Relaxed structures: Ca2Ir2Al3

Films of Ca2Ir2Al3 were cut with (001) or (100) faces. Each has the bulk's composition, and bare surfaces. Indices refer to the conventional cell of the ordered crystal (C2/m). The in-plane lattice was held at the bulk's, and all atoms relaxed.

Ca2Ir2Al3 (C2/m), relaxed in r2SCAN+rVV10:
{"group": "C2/m", "cell": {"a": 10.7, "b": 4.021, "c": 7.226, "beta": 117.5}, "sites": [["Al", "2a", 0, 0, 0], ["Al", "4i", 0.1529, 0, 0.4377], ["Ca", "4i", 0.1436, 0.5, 0.7735], ["Ir", "4i", 0.1272, 0.5, 0.2089]]}

The (001) surface of Ca2Ir2Al3 (C2/m), 12.8 Å film, relaxed in r2SCAN:
14
Lattice="5.7457 0.0241 0 -1.4281 3.7669 0 0 0 25.0343" pbc="T T F"
Al 0.912 2.5 6.683
Ca 4.004 1.518 7.755
Ir 1.3 0.493 7.959
Al 1.211 2.613 9.357
Ir 2.562 0.971 10.642
Ca 4.084 3.702 10.716
Al 1.378 2.677 12.124
Al 3.632 1.377 12.91
Ca 0.926 0.351 14.319
Ir 2.448 3.082 14.393
Al 3.799 1.44 15.677
Ir 3.71 3.561 17.075
Ca 1.006 2.535 17.28
Al 4.098 1.553 18.351

The (001) surface of Ca2Ir2Al3 (C2/m), 12.8 Å film, relaxed in PBEsol:
14
Lattice="5.6657 0.0002 0 -1.4239 3.7558 0 0 0 25.0343" pbc="T T F"
Al 0.91 2.493 6.676
Ca 3.944 1.495 7.791
Ir 1.262 0.478 7.971
Al 1.163 2.589 9.366
Ir 2.518 0.955 10.647
Ca 3.996 3.663 10.724
Al 1.303 2.642 12.137
Al 3.62 1.372 12.897
Ca 0.927 0.352 14.31
Ir 2.405 3.06 14.387
Al 3.761 1.426 15.669
Ir 3.661 3.536 17.063
Ca 0.979 2.519 17.243
Al 4.013 1.521 18.358

The (001) surface of Ca2Ir2Al3 (C2/m), 12.8 Å film, relaxed in r2SCAN+rVV10:
14
Lattice="5.7164 0.0167 0 -1.4257 3.7606 0 0 0 25.0343" pbc="T T F"
Al 0.911 2.496 6.687
Ca 3.984 1.51 7.77
Ir 1.287 0.488 7.969
Al 1.195 2.603 9.364
Ir 2.545 0.965 10.644
Ca 4.053 3.687 10.722
Al 1.354 2.664 12.129
Al 3.625 1.374 12.906
Ca 0.926 0.351 14.312
Ir 2.434 3.073 14.39
Al 3.785 1.435 15.671
Ir 3.692 3.55 17.065
Ca 0.995 2.528 17.265
Al 4.068 1.542 18.348

The (100) surface of Ca2Ir2Al3 (C2/m), 9.4 Å film, relaxed in r2SCAN:
14
Lattice="7.2617 0 0 0 4.0285 0 0 0 20.5477" pbc="T T F"
Ca 0.148 0 6.562
Al 4.774 2.014 6.619
Ir 3.399 0 6.877
Al 2.393 2.014 7.9
Ir 1.501 0 9.097
Ca 4.818 0 9.266
Al 0 2.014 9.346
Al 0.056 0 11.202
Ca 2.501 2.014 11.282
Ir 5.817 2.014 11.451
Al 4.925 0 12.648
Ir 3.919 2.014 13.671
Al 2.544 0 13.929
Ca 7.17 2.014 13.986

The (100) surface of Ca2Ir2Al3 (C2/m), 9.4 Å film, relaxed in PBEsol:
14
Lattice="7.2007 0 0 0 4.0166 0 0 0 20.5477" pbc="T T F"
Ca 0.201 0 6.586
Al 4.847 2.008 6.756
Ir 3.436 0 6.917
Al 2.398 2.008 7.904
Ir 1.501 0 9.098
Ca 4.786 0 9.316
Al 7.172 2.008 9.316
Al 0.085 0 11.232
Ca 2.47 2.008 11.232
Ir 5.755 2.008 11.45
Al 4.859 0 12.644
Ir 3.821 2.008 13.63
Al 2.409 0 13.792
Ca 7.056 2.008 13.962

The (100) surface of Ca2Ir2Al3 (C2/m), 9.4 Å film, relaxed in r2SCAN+rVV10:
14
Lattice="7.2251 0 0 0 4.0217 0 0 0 20.5477" pbc="T T F"
Ca 0.165 0 6.555
Al 4.771 2.011 6.634
Ir 3.389 0 6.879
Al 2.388 2.011 7.905
Ir 1.502 0 9.103
Ca 4.792 0 9.274
Al 7.221 2.011 9.34
Al 0.06 0 11.207
Ca 2.489 2.011 11.274
Ir 5.78 2.011 11.445
Al 4.893 0 12.643
Ir 3.892 2.011 13.668
Al 2.511 0 13.914
Ca 7.117 2.011 13.993
